Monoclinic CrWB8 from first principles

CrWB8 was derived from CrB4 (Pnnm) by making a 1 + 1 superlattice of Cr and W (010) planes.

How was it computed?
The geometry is from r2SCAN (VASP, 520 eV cutoff) under symmetry constraints. Values from PBEsol (VASP) and the machine-learned potential PET-OMat-S follow a separate relaxation.

Computing times, on virtual CPUs of a shared Intel Xeon server
Method | k-points | One run
r2SCAN (VASP) | 11×7×6 | not given
r2SCAN (GPAW) | 11×7×6 | 3 min on 6 CPUs
PBEsol (VASP) | 11×7×6 | not given
r2SCAN+rVV10 (VASP) | 11×7×6 | not given
rMGGAC (VASP) | 11×7×6 | not given
MN12-SX (VASP) | 10×6×6 | not given
HSE06 (VASP) | 10×6×6 | not given
PET-OMat-S | n/a | under 1 s on 1 CPU
PBEsol+DMFT (w2dynamics) | 12×8×6 | not given
One run is the wall time to compute the 10-atom cell from scratch, at fixed geometry with those k-points, plus any analysis of its bands, orbitals and charges, which differs between methods. MN12-SX (VASP) takes its exact exchange from every second k-point along each axis. HSE06 (VASP) takes its exact exchange from every second k-point along each axis. DMFT's k-points and times are for primitive cells, which can have fewer atoms, and one run covers its bands and all the iterations of its loop.

The relaxed crystal lies within 0.1 Å of the higher symmetry Pmmm. In a test of crystals so near a higher symmetry, about one in twenty had stopped over 1 meV per atom short of its minimum. The properties listed below are for a state with no moment on Cr. The density of states is a broadened average over interpolated bands, and can be 20% or more from the value at the Fermi level itself.

Where are the atoms?
The crystal is monoclinic (P2/m). Its primitive cell in fractional coordinates:
a, b, c = 2.921, 4.877, 5.624 Å; α, β, γ = 90°, 90°, 90°
B 0 0.8028 0.3508
B 0 0.1972 0.6492
B 0.5 0.3166 0.1591
B 0.5 0.6834 0.8409
B 0 0.7949 0.6548
B 0 0.2051 0.3452
B 0.5 0.3094 0.8348
B 0.5 0.6906 0.1652
W 0 0 0
Cr 0.5 0.5 0.5

What does the calculation predict?
Property | r2SCAN | PBEsol | PET-OMat-S
Formation energy (eV/atom) | −0.167 | −0.235 | −0.169
Volume per atom (Å³) | 8.01 | 7.92 | 8.05
Bulk modulus (GPa) | n/a | n/a | 266
Density of states within 0.4 eV of E_F (states/eV per atom) | 0.12 | 0.13 | n/a

It has no band gap in r2SCAN, and the states at the Fermi level are mainly Cr d and W d. It has none in MN12-SX or HSE06 either. Dynamical mean-field theory (PBEsol+DMFT in w2dynamics; U = 4.5 eV and J = 0.7 eV on Cr d) describes the paramagnet at 600 K. Such results depend on U and J. The paramagnet is a Fermi liquid. It has a mass enhancement of 1.1 and no large unscreened d moment.

What is known of its stability?
At 0 K, PET-OMat-S finds no imaginary vibration in a supercell of 40 atoms.